Relaxed structures: FeTi2P2Cl2

In FeTi2P2Cl2, one P atom in 8 (4-fold site) was replaced by Si or Se. All runs used one cell of 28 atoms, in which the atoms and the lattice relaxed.

FeTi2P2Cl2 (P1), relaxed in PBEsol (doubtful):
28
Lattice="-6.2831 4.8939 -1.0644 -4.5596 -1.633 -6.5685 -1.7241 -6.5249 5.5015" pbc="T T T"
Ti -8.253 -0.001 -5.906
Fe -4.164 -1.632 -5.594
P -10.156 1.63 -5.317
Cl -7.25 -3.264 -3.626
Cl -7.25 -0.001 -3.625
Cl -7.25 3.261 -3.625
Ti -9.011 -1.633 -3.139
Ti -9.011 1.63 -3.138
P -10.733 -3.265 -2.764
Ti -2.728 -0.001 -2.073
P -4.45 -4.896 -1.699
P -4.45 -1.633 -1.698
P -4.45 1.63 -1.697
Cl -8.094 -4.895 -0.82
Cl -8.094 -1.632 -0.819
Cl -8.093 1.631 -0.818
Ti -9.977 -3.263 -0.404
Fe -5.888 -4.894 -0.092
Fe -5.888 -1.631 -0.091
Fe -5.888 1.632 -0.091
Cl -1.81 0 0.247
Ti -3.694 -4.894 0.661
Ti -3.694 -1.631 0.662
P -5.596 -6.526 1.25
P -5.596 -3.263 1.251
P -5.596 0 1.251
Cl -2.691 -4.894 2.942
Ti -4.452 -3.263 3.429

Se substituting for P (4-fold site) in FeTi2P2Cl2 (P1), 1 in 8, spin-polarized, relaxed in PBEsol (doubtful):
28
Lattice="-6.217 5.0587 -1.0149 -4.4364 -1.687 -6.7117 -1.7826 -6.7458 5.6962" pbc="T T T"
Ti -8.09 -0.036 -5.971
Fe -4.052 -1.686 -5.635
P -9.898 1.622 -5.434
Cl -7.13 -3.372 -3.614
Cl -7.141 -0.057 -3.635
Cl -7.277 3.367 -3.632
Ti -8.944 -1.758 -3.18
Ti -8.969 1.479 -3.225
P -10.618 -3.37 -2.602
Ti -2.74 0.197 -2.205
Se -4.321 -1.688 -1.671
P -4.389 -5.135 -1.624
P -4.379 1.755 -1.627
Cl -8.048 1.69 -0.781
Cl -8.03 -5.06 -0.736
Cl -8.052 -1.685 -0.743
Ti -9.891 -3.385 -0.269
Fe -5.826 -5.007 0.003
Fe -5.84 1.637 -0.02
Fe -5.891 -1.689 0.052
Cl -1.826 -0.01 0.249
Ti -3.66 -5.016 0.747
Ti -3.681 -1.684 0.82
P -5.459 -6.689 1.284
P -5.477 -0.011 1.336
P -5.481 -3.354 1.354
Cl -2.706 -5 3.082
Ti -4.506 -3.294 3.556
